Crystal record: Sc2HgO2Te2 (R3m)

Sc2HgO2Te2 was modelled from Sc2ZnS2Te2 (R3m; itself made from ZnIn2S4 by substitution) by replacing Zn by Hg, then replacing S by O.

Method
We optimised the atoms and lattice with plane-wave PBE+D3(BJ) in VASP, keeping the symmetry.

Computing times, on virtual CPUs of a shared server
Method | k-points | One run
PBE+D3(BJ) (VASP) | 12×12×12 | 3.3 min on 8 CPUs
One run is the wall time to compute the 7-atom cell from scratch, at fixed geometry with those k-points, plus any analysis of its bands, orbitals and charges, which differs between methods.

An atom moved by 1.4 Å as the cell relaxed, so its bonds may not be those that it was built with. A machine-learned potential finds that this structure, once disturbed, distorts and gains at least 178 meV per atom. The density of states is a broadened average over interpolated bands, and can be 20% or more from the value at the Fermi level itself.

Properties
Method | Formation energy (eV/atom) | Volume per atom (Å³) | Density of states at E_F (states/eV per atom)
PBE+D3(BJ) | −1.308 | 21.78 | 0.33

It has no band gap in PBE+D3(BJ), and the states at the Fermi level are mainly Sc d and Te p.

Structure
data_Sc2HgO2Te2
_symmetry_space_group_name_H-M 'R3m'
_symmetry_Int_Tables_number 160
_cell_length_a 3.587
_cell_length_b 3.587
_cell_length_c 41.041
_cell_angle_alpha 90
_cell_angle_beta 90
_cell_angle_gamma 120
loop_
_atom_site_label
_atom_site_fract_x
_atom_site_fract_y
_atom_site_fract_z
O1 0 0 0.0771
O2 0 0 0.4633
Sc1 0 0 0.1244
Sc2 0 0 0.9359
Hg1 0 0 0.382
Te1 0 0 0.3138
Te2 0 0 0.8689